Relaxed structures: InAl2Sb3

In InAl2Sb3, one Al atom in 8 (site 2 of 4) was replaced by Mg or Sn. All runs used one cell of 24 atoms, in which the atoms and the lattice relaxed.

InAl2Sb3 (P1), relaxed in r2SCAN:
24
Lattice="-2.5701 -4.4516 7.2839 -2.5661 4.4566 7.2828 -8.999 -2.2252 -7.271" pbc="T T T"
Al -8.988 -2.224 -7.248
Al -10.263 0.004 -3.609
Sb -7.747 0.003 -2.63
Al -7.294 -2.224 -1.179
Sb -4.774 -2.225 -0.196
Al -11.556 -2.222 0.036
Sb -9.031 -2.223 0.835
Al -4.233 0.002 1.23
Sb -1.679 0.002 2.147
In -8.568 -4.451 2.449
In -8.566 0.003 2.448
Sb -5.903 -4.452 3.293
Sb -5.901 0.002 3.292
Al -12.831 0.006 3.675
Sb -10.315 0.005 4.654
In -5.534 -2.225 4.925
In -5.532 2.229 4.924
Sb -2.879 -2.224 5.831
Sb -2.877 2.23 5.83
Al -9.862 -2.222 6.105
Sb -7.342 -2.223 7.087
Sb -11.599 -2.221 8.118
Al -6.801 0.004 8.514
Sb -4.247 0.004 9.43

InAl2Sb3 (P1), relaxed in PBE:
24
Lattice="-2.5929 -4.4917 7.3496 -2.5888 4.4967 7.3485 -9.077 -2.2454 -7.336" pbc="T T T"
Al -9.066 -2.244 -7.313
Al -10.351 0.003 -3.64
Sb -7.816 0.002 -2.65
Al -7.359 -2.245 -1.188
Sb -4.819 -2.245 -0.194
Al -11.657 -2.242 0.036
Sb -9.112 -2.244 0.838
Al -4.269 0.002 1.241
Sb -1.693 0.002 2.166
In -8.643 -4.491 2.469
In -8.641 0.003 2.469
Sb -5.951 -4.493 3.32
Sb -5.949 0.002 3.319
Al -12.942 0.006 3.709
Sb -10.407 0.005 4.699
In -5.582 -2.245 4.971
In -5.579 2.249 4.97
Sb -2.899 -2.244 5.885
Sb -2.897 2.251 5.885
Al -9.95 -2.242 6.161
Sb -7.41 -2.243 7.155
Sb -11.703 -2.241 8.187
Al -6.86 0.004 8.59
Sb -4.284 0.004 9.515

Mg substituting for Al (site 2 of 4) in InAl2Sb3 (P1), 1 in 8, relaxed in r2SCAN:
24
Lattice="-2.5681 -4.4703 7.2452 -2.5603 4.4758 7.2457 -9.112 -2.2398 -7.2781" pbc="T T T"
Al -10.385 -0.029 -3.653
Al -10.345 -4.451 -3.637
Sb -7.893 -0.06 -2.678
Al -7.366 -2.241 -1.239
Sb -4.838 -2.24 -0.214
Al -11.655 -2.235 -0.003
Al -0.023 -0.002 0.041
Sb -9.11 -2.234 0.803
Al -4.262 -0.004 1.208
Sb -1.739 -0.018 2.135
In -8.659 -4.502 2.409
In -8.656 0.03 2.408
Sb -5.969 -4.459 3.253
Sb -5.976 -0.008 3.252
Sb -10.429 0.051 4.578
In -5.531 -2.231 4.908
In -5.57 2.237 4.877
Sb -2.864 -2.231 5.794
Sb -2.902 2.237 5.794
Mg -9.82 -2.242 6.012
Sb -7.275 -2.221 7.097
Sb -11.742 -2.234 8.027
Al -6.78 0.014 8.474
Sb -4.231 0.02 9.406

Mg substituting for Al (site 2 of 4) in InAl2Sb3 (P1), 1 in 8, relaxed in PBE:
24
Lattice="-2.5905 -4.5042 7.3125 -2.5834 4.5154 7.3162 -9.1912 -2.26 -7.3476" pbc="T T T"
Al -10.433 -4.488 -3.671
Al -10.476 -0.03 -3.685
Sb -7.964 -0.056 -2.701
Al -7.434 -2.256 -1.251
Sb -4.886 -2.256 -0.212
Al -11.757 -2.253 -0.003
Al -0.024 -0.003 0.042
Sb -9.192 -2.25 0.806
Al -4.295 -0.003 1.221
Sb -1.752 -0.017 2.157
In -8.741 -4.544 2.427
In -8.739 0.036 2.434
Sb -6.022 -4.496 3.275
Sb -6.028 -0.004 3.277
Sb -10.521 0.052 4.632
In -5.62 2.257 4.928
In -5.578 -2.249 4.953
Sb -2.885 -2.247 5.849
Sb -2.925 2.259 5.851
Mg -9.899 -2.261 6.068
Sb -7.338 -2.236 7.167
Sb -11.845 -2.25 8.086
Al -6.837 0.018 8.556
Sb -4.267 0.025 9.496

Sn substituting for Al (site 2 of 4) in InAl2Sb3 (P1), 1 in 8, relaxed in r2SCAN:
24
Lattice="-2.5574 -4.4911 7.2926 -2.5323 4.5185 7.3125 -9.1172 -2.289 -7.3639" pbc="T T T"
Al -10.383 -4.509 -3.709
Sb -7.9 -0.243 -2.786
Al -7.369 -2.282 -1.151
Sb -4.829 -2.262 -0.203
Al -11.657 -2.279 -0.026
Sb -9.134 -2.27 0.836
Al -4.264 -0.028 1.227
Sb -1.719 -0.021 2.114
In -8.612 -4.551 2.379
In -8.586 0.012 2.372
Sb -5.959 -4.494 3.313
Sb -5.937 0.007 3.295
Al -1.306 2.204 3.647
Sb -10.401 0.204 4.522
In -5.517 -2.235 4.923
In -5.545 2.249 4.935
Sb -2.852 -2.231 5.842
Sn -9.829 -2.265 5.904
Sb -2.873 2.25 5.853
Sb -7.206 -2.207 7.183
Al -2.539 4.512 7.307
Sb -11.681 -2.248 8.068
Al -6.777 0.052 8.589
Sb -4.208 0.022 9.491

Sn substituting for Al (site 2 of 4) in InAl2Sb3 (P1), 1 in 8, relaxed in PBE:
24
Lattice="-2.6039 -4.5258 7.3996 -2.5935 4.5621 7.4199 -9.1728 -2.2939 -7.4256" pbc="T T T"
Sb -7.937 -0.152 -2.791
Al -7.416 -2.277 -1.184
Sb -4.856 -2.275 -0.212
Al -11.769 -2.279 0.006
Al -0.044 -0.006 0.013
Sb -9.206 -2.266 0.821
Sb -9.289 2.283 0.93
Al -4.311 -0.033 1.26
Sb -1.744 -0.008 2.177
In -8.676 -4.517 2.448
In -8.685 -0.018 2.466
Sb -5.986 -4.537 3.343
Sb -5.993 0.016 3.348
Al -1.311 -2.255 3.704
Al -1.332 2.256 3.705
Sb -10.533 0.154 4.643
In -5.574 -2.258 4.982
In -5.606 2.278 5.011
Sb -2.886 -2.253 5.935
Sb -2.908 2.281 5.943
Sn -10.019 -2.269 6.161
Sb -7.305 -2.242 7.267
Al -6.873 0.054 8.688
Sb -4.284 0.03 9.607
